Tetragonal Mn2HfO4 from first principles

The starting structure is that of Zn2TiO4 (P4122), with Zn replaced by Mn, and Ti replaced by Hf.

Method
VASP relaxed the atoms and the lattice in PBE+U, with PBE PAW potentials (O, Mn_pv, Hf_pv), a 520 eV cutoff, Gaussian smearing of 0.05 eV, U = 3.9 eV on Mn d and 4×4×3 k-points along the computed cell's own vectors. r2SCAN was run once at that geometry, with no U, from the same starting spins. The spins are collinear and spin–orbit coupling is left out, so no moment has an orbital part. An atom's moment is the part within a sphere round it, so the atoms' moments needn't add up to the cell's. In a test, such moments on V to Ni lay typically 0.2 to 0.4 μB from measured ordered moments. In a test, a search of spin orders like the one below ended with antiparallel spins for three in four known antiferromagnets, and with parallel ones for seven in eight ferromagnets.

Computing times, on virtual CPUs of a shared Intel Xeon server
Method | k-points | Work | Runs | Total CPU time
PBE+U (VASP) | 4×4×3 | 1 cell of 28 atoms, relaxed | 6 | 2.1 h
r2SCAN (VASP) | 4×4×3 | 1 cell of 28 atoms, fixed geometry | 1 | 43 min
A total includes any relaxation, mostly from another method's geometry, and further runs for band edges, spin states, other properties or references, whose cells and meshes can differ.

The PBE+U formation energy is against the pure elements, each relaxed by the same method but with no U on Mn. It includes the fitted corrections of Wang et al. (2021) that the Materials Project uses: −0.687 eV for each O and −1.668 eV for each Mn. In a test on known compounds, such values lay typically 0.05 eV per atom from measured enthalpies, and over 0.18 in one case of ten. It doesn't show whether the crystal is stable against other compounds.

Results
Property | Method and value
Net spin moment of the 28-atom cell | PBE+U gives 0.00 μB, r2SCAN gives 0.00 μB
Formation energy | PBE+U gives −2.857 eV/atom
Volume | PBE+U gives 13.03 Å³ per atom

In PBE+U the state given has antiparallel spins that cancel, and a gap at the computed k-points. Its spins started with sizes of 5 μB on Mn. The crystal was first relaxed from a start with parallel spins, and two other patterns of signs were then tried at that geometry. The lower lay 34 meV per atom of Mn below the first state, so it was relaxed in its turn and is the one given. The first had parallel spins, with a net moment of 40.00 μB for this cell. An order that wasn't tried may lie lower. The relaxation kept the symmetry of the atoms and their starting spins. Any distortions of under 0.02 Å were then averaged out.

Structure
The crystal is tetragonal, P4122 (No. 91), with a = 6.386 Å, c = 8.947 Å. These and the sites are of the conventional cell, and the computed one has 28 atoms.

Element | Site | Position | Spin moment in PBE+U (μB) | Spin moment in r2SCAN (μB)
O | 8d | 0.7368, 0.0216, 0.0019 | −0.03 | −0.03
O | 8d | 0.5201, 0.2647, 0.2336 | −0.01 | 0.00
Mn | 4c | 0.2532, 0.2532, 0.3750 | 4.58 | 4.48
Mn | 4a | 0, 0.2380, 0 | −4.59 | −4.50
Hf | 4b | 1/2, 0.2374, 0 | 0.03 | 0.04